Relaxed structures: ZnN6

A uniaxial stress strained ZnN6 along [010]. Positive strain is tensile. The atoms and the rest of the lattice relaxed, so that the only stress is the imposed one.

ZnN6 (P21/c), relaxed in HSE06+D3(BJ):
{"group": "P2_1/c", "cell": {"a": 3.454, "b": 16.286, "c": 7.421, "beta": 111.53}, "sites": [["N", "4e", 0.1584, 0.5377, 0.6716], ["N", "4e", 0.2052, 0.7435, 0.6448], ["N", "4e", 0.2942, 0.6992, 0.235], ["N", "4e", 0.3813, 0.0958, 0.5433], ["N", "4e", 0.3848, 0.6372, 0.332], ["N", "4e", 0.3969, 0.5677, 0.8183], ["Zn", "4e", 0.0627, 0.0837, 0.1012]]}

ZnN6 (P21/c), -1.5% uniaxial strain along [010], relaxed in r2SCAN+D3(BJ):
{"group": "P2_1/c", "cell": {"a": 3.445, "b": 15.856, "c": 7.38, "beta": 111.56}, "sites": [["N", "4e", 0.1557, 0.5383, 0.6723], ["N", "4e", 0.191, 0.7401, 0.6331], ["N", "4e", 0.2908, 0.7017, 0.2282], ["N", "4e", 0.3744, 0.0967, 0.5384], ["N", "4e", 0.3893, 0.6388, 0.3292], ["N", "4e", 0.3987, 0.5684, 0.821], ["Zn", "4e", 0.0552, 0.0858, 0.1002]]}

ZnN6 (P21/c), -1.5% uniaxial strain along [010], relaxed in rVV10:
{"group": "P2_1/c", "cell": {"a": 3.491, "b": 15.993, "c": 7.451, "beta": 111.51}, "sites": [["N", "4e", 0.1489, 0.539, 0.6725], ["N", "4e", 0.1895, 0.7399, 0.6276], ["N", "4e", 0.2889, 0.702, 0.224], ["N", "4e", 0.3763, 0.0984, 0.5405], ["N", "4e", 0.3865, 0.6393, 0.3263], ["N", "4e", 0.3946, 0.5695, 0.8199], ["Zn", "4e", 0.0572, 0.0864, 0.1018]]}

ZnN6 (P21/c), -1.5% uniaxial strain along [010], relaxed in r2SCAN+D3(BJ)-ATM:
{"group": "P2_1/c", "cell": {"a": 3.449, "b": 15.905, "c": 7.389, "beta": 111.56}, "sites": [["N", "4e", 0.1566, 0.5382, 0.6721], ["N", "4e", 0.1931, 0.7405, 0.6347], ["N", "4e", 0.2918, 0.7013, 0.2292], ["N", "4e", 0.3743, 0.0963, 0.5387], ["N", "4e", 0.3894, 0.6385, 0.3298], ["N", "4e", 0.3992, 0.5681, 0.8207], ["Zn", "4e", 0.0555, 0.0856, 0.1002]]}

ZnN6 (P21/c), -1.5% uniaxial strain along [010], relaxed in HSE06+D3(BJ):
{"group": "P2_1/c", "cell": {"a": 3.459, "b": 16.022, "c": 7.482, "beta": 111.58}, "sites": [["N", "4e", 0.1552, 0.5385, 0.6703], ["N", "4e", 0.1978, 0.7428, 0.6366], ["N", "4e", 0.2902, 0.6999, 0.2293], ["N", "4e", 0.3839, 0.6379, 0.3289], ["N", "4e", 0.385, 0.0966, 0.5456], ["N", "4e", 0.3935, 0.5685, 0.8165], ["Zn", "4e", 0.0593, 0.085, 0.0999]]}

ZnN6 (P21/c), -0.75% uniaxial strain along [010], relaxed in r2SCAN+D3(BJ):
{"group": "P2_1/c", "cell": {"a": 3.445, "b": 15.976, "c": 7.35, "beta": 111.56}, "sites": [["N", "4e", 0.1573, 0.538, 0.673], ["N", "4e", 0.1938, 0.7404, 0.6369], ["N", "4e", 0.2922, 0.7014, 0.2309], ["N", "4e", 0.3727, 0.0965, 0.5373], ["N", "4e", 0.3894, 0.6385, 0.3308], ["N", "4e", 0.4001, 0.5681, 0.8219], ["Zn", "4e", 0.0573, 0.0852, 0.1011]]}

ZnN6 (P21/c), -0.75% uniaxial strain along [010], relaxed in rVV10:
{"group": "P2_1/c", "cell": {"a": 3.49, "b": 16.115, "c": 7.41, "beta": 111.55}, "sites": [["N", "4e", 0.1518, 0.5387, 0.6733], ["N", "4e", 0.1919, 0.7398, 0.6324], ["N", "4e", 0.2907, 0.7019, 0.2271], ["N", "4e", 0.3712, 0.0982, 0.539], ["N", "4e", 0.3872, 0.6391, 0.3279], ["N", "4e", 0.3986, 0.5691, 0.8212], ["Zn", "4e", 0.0591, 0.0858, 0.1031]]}

ZnN6 (P21/c), -0.75% uniaxial strain along [010], relaxed in HSE06+D3(BJ):
{"group": "P2_1/c", "cell": {"a": 3.456, "b": 16.144, "c": 7.464, "beta": 111.63}, "sites": [["N", "4e", 0.154, 0.5381, 0.6709], ["N", "4e", 0.1962, 0.7433, 0.6397], ["N", "4e", 0.2881, 0.6995, 0.2318], ["N", "4e", 0.3815, 0.6377, 0.3308], ["N", "4e", 0.3889, 0.0965, 0.5441], ["N", "4e", 0.3909, 0.5682, 0.8176], ["Zn", "4e", 0.0635, 0.0845, 0.1]]}

ZnN6 (P21/c), +0.75% uniaxial strain along [010], relaxed in r2SCAN+D3(BJ):
{"group": "P2_1/c", "cell": {"a": 3.439, "b": 16.218, "c": 7.287, "beta": 111.49}, "sites": [["N", "4e", 0.1599, 0.5374, 0.674], ["N", "4e", 0.1993, 0.7411, 0.6443], ["N", "4e", 0.2955, 0.7006, 0.2361], ["N", "4e", 0.3701, 0.0959, 0.535], ["N", "4e", 0.3905, 0.6379, 0.3343], ["N", "4e", 0.4027, 0.5674, 0.8236], ["Zn", "4e", 0.0609, 0.084, 0.1028]]}

ZnN6 (P21/c), +0.75% uniaxial strain along [010], relaxed in rVV10:
{"group": "P2_1/c", "cell": {"a": 3.481, "b": 16.358, "c": 7.355, "beta": 111.41}, "sites": [["N", "4e", 0.1536, 0.5379, 0.6743], ["N", "4e", 0.1973, 0.7405, 0.6397], ["N", "4e", 0.2931, 0.7013, 0.2324], ["N", "4e", 0.3708, 0.0977, 0.5377], ["N", "4e", 0.3872, 0.6387, 0.3315], ["N", "4e", 0.3995, 0.5685, 0.8224], ["Zn", "4e", 0.0636, 0.0847, 0.1043]]}

ZnN6 (P21/c), +0.75% uniaxial strain along [010], relaxed in r2SCAN+D3(BJ)-ATM:
{"group": "P2_1/c", "cell": {"a": 3.442, "b": 16.268, "c": 7.301, "beta": 111.49}, "sites": [["N", "4e", 0.16, 0.5373, 0.6737], ["N", "4e", 0.2012, 0.7418, 0.6453], ["N", "4e", 0.2962, 0.7001, 0.2368], ["N", "4e", 0.3712, 0.0955, 0.5355], ["N", "4e", 0.3904, 0.6376, 0.3347], ["N", "4e", 0.4022, 0.5672, 0.8232], ["Zn", "4e", 0.0612, 0.0837, 0.1028]]}

ZnN6 (P21/c), +0.75% uniaxial strain along [010], relaxed in HSE06+D3(BJ):
{"group": "P2_1/c", "cell": {"a": 3.452, "b": 16.388, "c": 7.406, "beta": 111.51}, "sites": [["N", "4e", 0.1573, 0.5374, 0.6719], ["N", "4e", 0.2055, 0.7443, 0.6464], ["N", "4e", 0.2938, 0.6985, 0.2362], ["N", "4e", 0.3838, 0.6368, 0.333], ["N", "4e", 0.3848, 0.0958, 0.5427], ["N", "4e", 0.3945, 0.5675, 0.8188], ["Zn", "4e", 0.0648, 0.0832, 0.1015]]}

ZnN6 (P21/c), +1.5% uniaxial strain along [010], relaxed in r2SCAN+D3(BJ):
{"group": "P2_1/c", "cell": {"a": 3.435, "b": 16.339, "c": 7.257, "beta": 111.45}, "sites": [["N", "4e", 0.16, 0.537, 0.6747], ["N", "4e", 0.2026, 0.7417, 0.6467], ["N", "4e", 0.2967, 0.7002, 0.2378], ["N", "4e", 0.3692, 0.0956, 0.5342], ["N", "4e", 0.3907, 0.6377, 0.3355], ["N", "4e", 0.4032, 0.5671, 0.8243], ["Zn", "4e", 0.0627, 0.0835, 0.1037]]}

ZnN6 (P21/c), +1.5% uniaxial strain along [010], relaxed in rVV10:
{"group": "P2_1/c", "cell": {"a": 3.479, "b": 16.48, "c": 7.335, "beta": 111.4}, "sites": [["N", "4e", 0.1557, 0.5376, 0.6746], ["N", "4e", 0.2013, 0.7412, 0.6424], ["N", "4e", 0.2959, 0.7008, 0.2344], ["N", "4e", 0.3687, 0.0971, 0.5368], ["N", "4e", 0.3888, 0.6383, 0.3331], ["N", "4e", 0.4016, 0.568, 0.823], ["Zn", "4e", 0.0637, 0.0841, 0.1049]]}

ZnN6 (P21/c), +1.5% uniaxial strain along [010], relaxed in r2SCAN+D3(BJ)-ATM:
{"group": "P2_1/c", "cell": {"a": 3.438, "b": 16.389, "c": 7.272, "beta": 111.46}, "sites": [["N", "4e", 0.1609, 0.5369, 0.6743], ["N", "4e", 0.2035, 0.7423, 0.6485], ["N", "4e", 0.2971, 0.6997, 0.239], ["N", "4e", 0.3707, 0.0952, 0.5344], ["N", "4e", 0.3905, 0.6373, 0.3363], ["N", "4e", 0.4029, 0.5669, 0.824], ["Zn", "4e", 0.0632, 0.0833, 0.1035]]}

ZnN6 (P21/c), +1.5% uniaxial strain along [010], relaxed in HSE06+D3(BJ):
{"group": "P2_1/c", "cell": {"a": 3.453, "b": 16.51, "c": 7.371, "beta": 111.54}, "sites": [["N", "4e", 0.1585, 0.537, 0.6729], ["N", "4e", 0.2055, 0.7445, 0.6509], ["N", "4e", 0.2946, 0.6983, 0.2394], ["N", "4e", 0.3821, 0.0953, 0.5412], ["N", "4e", 0.3848, 0.6365, 0.3352], ["N", "4e", 0.3964, 0.5671, 0.8201], ["Zn", "4e", 0.0665, 0.0828, 0.1021]]}

ZnN6 (P21/c), +1.5% uniaxial strain along [010], other dimensions held, relaxed in r2SCAN+D3(BJ):
{"group": "P2_1/c", "cell": {"a": 3.441, "b": 16.339, "c": 7.315, "beta": 111.45}, "sites": [["N", "4e", 0.1599, 0.5372, 0.6735], ["N", "4e", 0.2029, 0.7424, 0.6471], ["N", "4e", 0.2964, 0.6996, 0.2379], ["N", "4e", 0.3734, 0.0953, 0.536], ["N", "4e", 0.3896, 0.6372, 0.3353], ["N", "4e", 0.401, 0.567, 0.8228], ["Zn", "4e", 0.0623, 0.0834, 0.1026]]}

ZnN6 (P21/c), +1.5% uniaxial strain along [010], other dimensions held, relaxed in rVV10:
{"group": "P2_1/c", "cell": {"a": 3.484, "b": 16.48, "c": 7.386, "beta": 111.44}, "sites": [["N", "4e", 0.1543, 0.5376, 0.6736], ["N", "4e", 0.201, 0.7416, 0.6423], ["N", "4e", 0.2941, 0.7004, 0.234], ["N", "4e", 0.3737, 0.097, 0.5385], ["N", "4e", 0.3864, 0.6381, 0.3325], ["N", "4e", 0.3984, 0.5681, 0.8216], ["Zn", "4e", 0.0647, 0.0841, 0.1041]]}

ZnN6 (P21/c), +1.5% uniaxial strain along [010], other dimensions held, relaxed in r2SCAN+D3(BJ)-ATM:
{"group": "P2_1/c", "cell": {"a": 3.444, "b": 16.389, "c": 7.329, "beta": 111.49}, "sites": [["N", "4e", 0.16, 0.5371, 0.6732], ["N", "4e", 0.2043, 0.7431, 0.6478], ["N", "4e", 0.2967, 0.6991, 0.2385], ["N", "4e", 0.375, 0.095, 0.5363], ["N", "4e", 0.3891, 0.6368, 0.3357], ["N", "4e", 0.4002, 0.5669, 0.8225], ["Zn", "4e", 0.0629, 0.0832, 0.1025]]}

ZnN6 (P21/c), +1.5% uniaxial strain along [010], other dimensions held, relaxed in HSE06+D3(BJ):
{"group": "P2_1/c", "cell": {"a": 3.455, "b": 16.51, "c": 7.423, "beta": 111.52}, "sites": [["N", "4e", 0.1565, 0.5371, 0.6716], ["N", "4e", 0.2078, 0.7454, 0.6496], ["N", "4e", 0.2941, 0.6976, 0.2384], ["N", "4e", 0.3824, 0.6361, 0.3343], ["N", "4e", 0.3889, 0.0953, 0.5432], ["N", "4e", 0.392, 0.5672, 0.8184], ["Zn", "4e", 0.067, 0.0827, 0.1013]]}
